Relaxed structures: ZrTi5N6

Films of ZrTi5N6 with (100) faces were cut to different thicknesses. Each has the bulk's composition, and bare surfaces. The in-plane lattice was held at the bulk's, and all atoms relaxed.

The (100) surface of ZrTi5N6 (C2/m), 6.4 Å film, relaxed in PBEsol:
12
Lattice="3.0185 0 0 0 6.0424 0 0 0 17.3841" pbc="T T F"
N 0 4.535 6.434
N 0 1.514 6.501
Ti 1.509 0.024 6.678
Ti 1.509 3.004 6.678
N 1.509 0.083 8.692
Ti 0 1.514 8.692
N 1.509 2.944 8.692
Zr 0 4.535 8.692
Ti 1.509 0.024 10.706
Ti 1.509 3.004 10.706
N 0 1.514 10.883
N 0 4.535 10.951

The (100) surface of ZrTi5N6 (C2/m), 12.8 Å film, relaxed in PBEsol:
24
Lattice="3.0185 0 0 0 6.0424 0 0 0 23.7999" pbc="T T F"
N 0 1.515 6.521
N 0 4.538 6.462
Ti 1.509 0.026 6.674
Ti 1.509 3.003 6.678
N 1.509 0.084 8.682
Ti 0 1.516 8.717
N 1.509 2.945 8.689
Zr 0 4.536 8.719
Ti 1.509 0.038 10.836
Ti 1.509 2.992 10.833
N 0 1.516 10.86
N 0 4.533 10.917
N 1.509 0.008 12.883
N 1.509 3.025 12.94
Ti 0 1.549 12.967
Ti 0 4.503 12.964
Zr 1.509 0.005 15.081
N 0 1.596 15.111
Ti 1.509 3.025 15.082
N 0 4.457 15.118
Ti 0 1.538 17.122
Ti 0 4.515 17.126
N 1.509 0.003 17.338
N 1.509 3.026 17.279

The (100) surface of ZrTi5N6 (C2/m), 19.2 Å film, relaxed in PBEsol:
36
Lattice="3.0185 0 0 0 6.0424 0 0 0 30.2157" pbc="T T F"
N 0 1.515 6.519
N 0 4.536 6.455
Ti 1.509 0.022 6.659
Ti 1.509 3.006 6.663
N 1.509 0.085 8.683
Ti 0 1.513 8.702
N 1.509 2.944 8.689
Zr 0 4.537 8.71
N 0 1.516 10.84
Ti 1.509 0.039 10.857
Ti 1.509 2.992 10.86
N 0 4.535 10.902
N 1.509 0.008 12.908
Ti 0 1.548 12.941
Ti 0 4.505 12.945
N 1.509 3.026 12.965
Zr 1.509 0.006 15.108
N 0 1.595 15.102
Ti 1.509 3.027 15.108
N 0 4.459 15.113
N 1.509 0.004 17.308
Ti 0 1.55 17.271
N 1.509 3.029 17.251
Ti 0 4.506 17.275
N 0 1.52 19.313
Ti 1.509 3.063 19.355
N 0 4.539 19.376
Ti 1.509 6.015 19.358
Zr 0 1.518 21.505
N 1.509 3.11 21.526
Ti 0 4.541 21.513
N 1.509 5.97 21.532
Ti 1.509 3.048 23.552
Ti 1.509 6.033 23.556
N 0 4.54 23.697
N 0 1.519 23.761
